Relaxed structures: Pt2STe3

One point defect at a time was put into a sheet of Pt2STe3: S vacancy; Pt vacancy (next to 1 S and 5 Te). The perfect cell has 36 atoms. Its lattice was held, and the atoms relaxed.

A sheet of Pt2STe3, relaxed in HSE06:
36
Lattice="11.558 0 0 0 13.2611 0 0 0 16.2228" pbc="T T F"
Te 0 1.298 6.377
Te 3.853 1.298 6.377
Te 7.705 1.298 6.377
Te 1.926 11.061 6.674
Te 5.779 11.061 6.674
Te 9.632 11.061 6.674
Te 1.926 4.734 6.79
Te 5.779 4.734 6.79
Te 9.632 4.734 6.79
S 0 7.882 7.224
S 3.853 7.882 7.224
S 7.705 7.882 7.224
Pt 1.926 2.323 7.903
Pt 5.779 2.323 7.903
Pt 9.632 2.323 7.903
Pt 0 12.363 7.912
Pt 3.853 12.363 7.912
Pt 7.705 12.363 7.912
Pt 0 5.742 8.319
Pt 3.853 5.742 8.319
Pt 7.705 5.742 8.319
Pt 1.926 8.963 8.31
Pt 5.779 8.963 8.31
Pt 9.632 8.963 8.31
S 1.926 0.184 8.999
S 5.779 0.184 8.999
S 9.632 0.184 8.999
Te 0 3.331 9.432
Te 3.853 3.331 9.432
Te 7.705 3.331 9.432
Te 0 10.265 9.549
Te 3.853 10.265 9.549
Te 7.705 10.265 9.549
Te 1.926 6.767 9.846
Te 5.779 6.767 9.846
Te 9.632 6.767 9.846

A sheet of Pt2STe3, relaxed in PBEsol:
36
Lattice="11.5592 0 0 0 13.2657 0 0 0 16.2228" pbc="T T F"
Te 0 1.301 6.371
Te 3.853 1.301 6.371
Te 7.706 1.301 6.371
Te 1.927 11.055 6.675
Te 5.78 11.055 6.675
Te 9.633 11.055 6.675
Te 1.927 4.74 6.795
Te 5.78 4.74 6.795
Te 9.633 4.74 6.795
S 0 7.884 7.247
S 3.853 7.884 7.247
S 7.706 7.884 7.247
Pt 1.927 2.323 7.897
Pt 5.78 2.323 7.897
Pt 9.633 2.323 7.897
Pt 0 12.369 7.903
Pt 3.853 12.369 7.903
Pt 7.706 12.369 7.903
Pt 0 5.745 8.326
Pt 3.853 5.745 8.326
Pt 7.706 5.745 8.326
Pt 1.927 8.965 8.32
Pt 5.78 8.965 8.32
Pt 9.633 8.965 8.32
S 1.927 0.184 8.976
S 5.78 0.184 8.976
S 9.633 0.184 8.976
Te 0 3.328 9.427
Te 3.853 3.328 9.427
Te 7.706 3.328 9.427
Te 0 10.279 9.548
Te 3.853 10.279 9.548
Te 7.706 10.279 9.548
Te 1.927 6.767 9.852
Te 5.78 6.767 9.852
Te 9.633 6.767 9.852

A sheet of Pt2STe3, relaxed in r2SCAN:
36
Lattice="11.6043 0 0 0 13.2968 0 0 0 16.2228" pbc="T T F"
Te 0 1.303 6.355
Te 3.868 1.303 6.355
Te 7.736 1.303 6.355
Te 1.934 11.084 6.654
Te 5.802 11.084 6.654
Te 9.67 11.084 6.654
Te 1.934 4.754 6.776
Te 5.802 4.754 6.776
Te 9.67 4.754 6.776
S 0 7.901 7.217
S 3.868 7.901 7.217
S 7.736 7.901 7.217
Pt 1.934 2.331 7.898
Pt 5.802 2.331 7.898
Pt 9.67 2.331 7.898
Pt 0 12.393 7.903
Pt 3.868 12.393 7.903
Pt 7.736 12.393 7.903
Pt 0 5.755 8.325
Pt 3.868 5.755 8.325
Pt 7.736 5.755 8.325
Pt 1.934 8.991 8.32
Pt 5.802 8.991 8.32
Pt 9.67 8.991 8.32
S 1.934 0.185 9.005
S 5.802 0.185 9.005
S 9.67 0.185 9.005
Te 0 3.333 9.447
Te 3.868 3.333 9.447
Te 7.736 3.333 9.447
Te 0 10.299 9.568
Te 3.868 10.299 9.568
Te 7.736 10.299 9.568
Te 1.934 6.783 9.868
Te 5.802 6.783 9.868
Te 9.67 6.783 9.868

A neutral S vacancy in a sheet of Pt2STe3, 36-atom cell, relaxed in HSE06:
35
Lattice="11.558 0 0 0 13.2611 0 0 0 16.2228" pbc="T T F"
Te 0.01 1.275 6.392
Te 3.842 1.275 6.392
Te 7.705 1.302 6.366
Te 5.835 11.022 6.627
Te 9.576 11.022 6.627
Te 1.926 4.718 6.793
Te 5.779 4.737 6.791
Te 9.632 4.737 6.791
Te 1.926 11.154 6.753
S 0.014 7.882 7.241
S 3.839 7.882 7.241
S 7.705 7.886 7.229
Pt 1.926 2.288 7.88
Pt 5.785 2.325 7.896
Pt 9.625 2.325 7.896
Pt 3.935 12.384 7.907
Pt 7.705 12.36 7.897
Pt 11.476 12.384 7.907
Pt 0.015 5.723 8.319
Pt 3.838 5.723 8.319
Pt 7.705 5.746 8.322
Pt 1.926 8.987 8.329
Pt 5.773 8.975 8.307
Pt 9.638 8.975 8.307
S 5.805 0.191 8.994
S 9.606 0.191 8.994
Te 0.019 3.279 9.426
Te 3.834 3.279 9.426
Te 7.705 3.336 9.433
Te 7.705 10.267 9.55
Te 0.002 10.309 9.555
Te 3.851 10.309 9.555
Te 5.764 6.77 9.834
Te 9.647 6.77 9.834
Te 1.926 6.765 9.855

A neutral S vacancy in a sheet of Pt2STe3, 36-atom cell, relaxed in PBEsol:
35
Lattice="11.5592 0 0 0 13.2657 0 0 0 16.2228" pbc="T T F"
Te 0.015 1.274 6.39
Te 3.838 1.274 6.39
Te 7.706 1.305 6.362
Te 5.842 11.014 6.627
Te 9.57 11.014 6.627
Te 1.927 4.722 6.797
Te 5.78 4.743 6.794
Te 9.632 4.743 6.794
Te 1.927 11.162 6.761
S 0.016 7.887 7.26
S 3.837 7.887 7.26
S 7.706 7.885 7.25
Pt 1.927 2.287 7.878
Pt 5.786 2.326 7.89
Pt 9.626 2.326 7.89
Pt 3.943 12.389 7.899
Pt 7.706 12.365 7.891
Pt 11.469 12.389 7.899
Pt 0.016 5.724 8.321
Pt 3.837 5.724 8.321
Pt 7.706 5.747 8.329
Pt 1.927 8.99 8.338
Pt 5.774 8.977 8.312
Pt 9.639 8.977 8.312
S 5.805 0.192 8.973
S 9.607 0.192 8.973
Te 0.02 3.278 9.419
Te 3.833 3.278 9.419
Te 7.706 3.332 9.43
Te 3.855 10.323 9.549
Te 7.706 10.279 9.549
Te 11.558 10.323 9.549
Te 5.763 6.769 9.837
Te 9.649 6.769 9.837
Te 1.927 6.767 9.856

A neutral S vacancy in a sheet of Pt2STe3, 36-atom cell, relaxed in r2SCAN:
35
Lattice="11.6043 0 0 0 13.2968 0 0 0 16.2228" pbc="T T F"
Te 7.736 1.311 6.343
Te 0.016 1.277 6.381
Te 3.852 1.277 6.381
Te 5.858 11.043 6.603
Te 9.615 11.043 6.603
Te 1.934 11.186 6.744
Te 1.934 4.748 6.776
Te 5.801 4.755 6.776
Te 9.671 4.755 6.776
S 0.017 7.906 7.232
S 3.851 7.906 7.232
S 7.736 7.901 7.219
Pt 1.934 2.307 7.876
Pt 5.809 2.332 7.893
Pt 9.664 2.332 7.893
Pt 3.958 12.41 7.901
Pt 7.736 12.386 7.882
Pt 11.515 12.41 7.901
Pt 0.015 5.737 8.324
Pt 3.853 5.737 8.324
Pt 7.736 5.758 8.327
Pt 1.934 9.016 8.342
Pt 5.796 9.003 8.312
Pt 9.676 9.003 8.312
S 5.832 0.189 8.999
S 9.641 0.189 8.999
Te 0.018 3.284 9.442
Te 3.85 3.284 9.442
Te 7.736 3.338 9.451
Te 3.869 10.342 9.575
Te 7.736 10.3 9.565
Te 11.603 10.342 9.575
Te 1.934 6.781 9.877
Te 5.788 6.787 9.855
Te 9.684 6.787 9.855

A neutral Pt vacancy (next to 1 S and 5 Te) in a sheet of Pt2STe3, 36-atom cell, relaxed in HSE06:
35
Lattice="11.558 0 0 0 13.2611 0 0 0 16.2228" pbc="T T F"
Te 4.093 1.161 6.09
Te 11.318 1.161 6.09
Te 7.705 1.383 6.26
Te 1.926 11.074 6.644
Te 5.743 11.056 6.641
Te 9.667 11.056 6.641
Te 5.69 4.828 6.771
Te 9.721 4.828 6.771
S 7.705 7.99 7.185
S 3.864 7.879 7.351
S 11.546 7.879 7.351
Te 1.926 2.558 7.629
Pt 5.78 2.372 7.804
Pt 9.631 2.372 7.804
Pt 3.87 12.422 7.838
Pt 7.705 12.418 7.782
Pt 11.541 12.422 7.838
Pt 7.705 5.805 8.219
Pt 3.872 5.793 8.397
Pt 11.539 5.793 8.397
Pt 1.926 9.009 8.36
Pt 5.814 9.044 8.361
Pt 9.597 9.044 8.361
S 1.926 0.371 8.831
S 5.81 0.233 8.898
S 9.601 0.233 8.898
Te 7.705 3.401 9.301
Te 3.935 3.414 9.476
Te 11.476 3.414 9.476
Te 7.705 10.438 9.521
Te 0.004 10.366 9.558
Te 3.849 10.366 9.558
Te 1.926 6.787 9.863
Te 6.252 7.021 10.078
Te 9.159 7.021 10.078

A neutral Pt vacancy (next to 1 S and 5 Te) in a sheet of Pt2STe3, 36-atom cell, relaxed in PBEsol:
35
Lattice="11.5592 0 0 0 13.2657 0 0 0 16.2228" pbc="T T F"
Te 4.081 1.188 6.116
Te 11.331 1.188 6.116
Te 7.706 1.388 6.282
Te 5.751 11.081 6.634
Te 9.662 11.081 6.634
Te 1.927 11.075 6.654
Te 5.66 4.823 6.78
Te 9.752 4.823 6.78
S 7.706 7.983 7.171
S 0.01 7.868 7.36
S 3.843 7.868 7.36
Te 1.927 2.631 7.596
Pt 5.774 2.374 7.827
Pt 9.638 2.374 7.827
Pt 3.859 12.441 7.84
Pt 7.706 12.427 7.8
Pt 11.553 12.441 7.84
Pt 7.706 5.804 8.187
Pt 5.801 9.035 8.328
Pt 9.611 9.035 8.328
Pt 1.927 9.014 8.366
Pt 3.882 5.81 8.456
Pt 11.53 5.81 8.456
S 1.927 0.362 8.821
S 5.803 0.237 8.905
S 9.609 0.237 8.905
Te 7.706 3.41 9.312
Te 3.939 3.414 9.507
Te 11.473 3.414 9.507
Te 3.856 10.377 9.543
Te 7.706 10.4 9.505
Te 11.556 10.377 9.543
Te 1.927 6.811 9.908
Te 6.127 6.947 9.962
Te 9.285 6.947 9.962

A neutral Pt vacancy (next to 1 S and 5 Te) in a sheet of Pt2STe3, 36-atom cell, relaxed in r2SCAN:
35
Lattice="11.6043 0 0 0 13.2968 0 0 0 16.2228" pbc="T T F"
Te 4.082 1.189 6.092
Te 11.39 1.189 6.092
Te 7.736 1.391 6.25
Te 1.934 11.099 6.625
Te 5.771 11.09 6.617
Te 9.701 11.09 6.617
Te 5.699 4.843 6.757
Te 9.773 4.843 6.757
S 7.736 8 7.164
S 0.001 7.891 7.332
S 3.867 7.891 7.332
Te 1.934 2.609 7.626
Pt 5.802 2.382 7.811
Pt 9.67 2.382 7.811
Pt 7.736 12.448 7.785
Pt 3.881 12.455 7.83
Pt 11.592 12.455 7.83
Pt 7.736 5.813 8.212
Pt 3.895 5.82 8.424
Pt 11.577 5.82 8.424
Pt 1.934 9.037 8.363
Pt 5.832 9.064 8.35
Pt 9.64 9.064 8.35
S 1.934 0.36 8.847
S 5.829 0.236 8.913
S 9.643 0.236 8.913
Te 7.736 3.403 9.322
Te 3.965 3.431 9.512
Te 11.508 3.431 9.512
Te 7.736 10.45 9.53
Te 0.001 10.397 9.567
Te 3.867 10.397 9.567
Te 1.934 6.814 9.899
Te 6.213 6.998 10.042
Te 9.26 6.998 10.042
